Computed properties of Ti4Si3GeSe4 (I-42m)

Ti4Si3GeSe4 was derived from HfGeTe (P4/nmm) by replacing Hf by Ti, then replacing 75% of the Ge by Si in an ordered pattern, then replacing Te by Se.

Our DFT code relaxed the cell in PBEsol, with our DFT code's soft PAW datasets, plane waves to 420 eV, Gaussian smearing of 0.1 eV. A copy was also relaxed with r2SCAN (VASP) and LDA (GPAW).

Computing times, on virtual CPUs of a shared AMD EPYC server
Method | k-points | One run
PBEsol (our DFT code) | 6×6×6 | 53 s on 1 CPU
LDA (GPAW) | 6×6×6 | not given
r2SCAN (VASP) | 6×6×6 | not given
OFR2 (VASP) | 6×6×6 | not given
HSE06 (VASP) | 6×6×6 | not given
One run is the wall time to compute the 12-atom cell from scratch, at fixed geometry with those k-points, plus any analysis of its bands, orbitals and charges, which differs between methods. HSE06 (VASP) takes its exact exchange from every second k-point along each axis.

Property | Method and value
Formation energy (eV/atom) | PBEsol gives −0.939, LDA gives −0.956
Volume per atom (Å³) | PBEsol gives 15.93, r2SCAN gives 16.76, LDA gives 15.57
Bulk modulus (GPa) | PBEsol gives 122
Shear modulus (GPa) | PBEsol gives 88
Debye temperature from elasticity (K) | PBEsol gives 510
Highest TO phonon at Γ (cm⁻¹) | PBEsol gives 425, r2SCAN gives 430

It has no band gap in PBEsol. It has none in HSE06 either. r2SCAN in our DFT code has no result, as it relaxes the parent to another structure. mBEEF in the program VASP has no result, as it relaxes the parent to another structure.

At 0 K, PBEsol finds no imaginary vibration at the zone centre.

data_Ti4Si3GeSe4
_symmetry_space_group_name_H-M 'I-42m'
_symmetry_Int_Tables_number 121
_cell_length_a 4.935
_cell_length_b 4.935
_cell_length_c 15.696
_cell_angle_alpha 90
_cell_angle_beta 90
_cell_angle_gamma 90
loop_
_atom_site_label
_atom_site_fract_x
_atom_site_fract_y
_atom_site_fract_z
Si1 0 0.5 0
Si2 0 0 0
Ge1 0 0 0.5
Se1 0.2489 0.2489 0.3111
Ti1 0.2473 0.2473 0.1289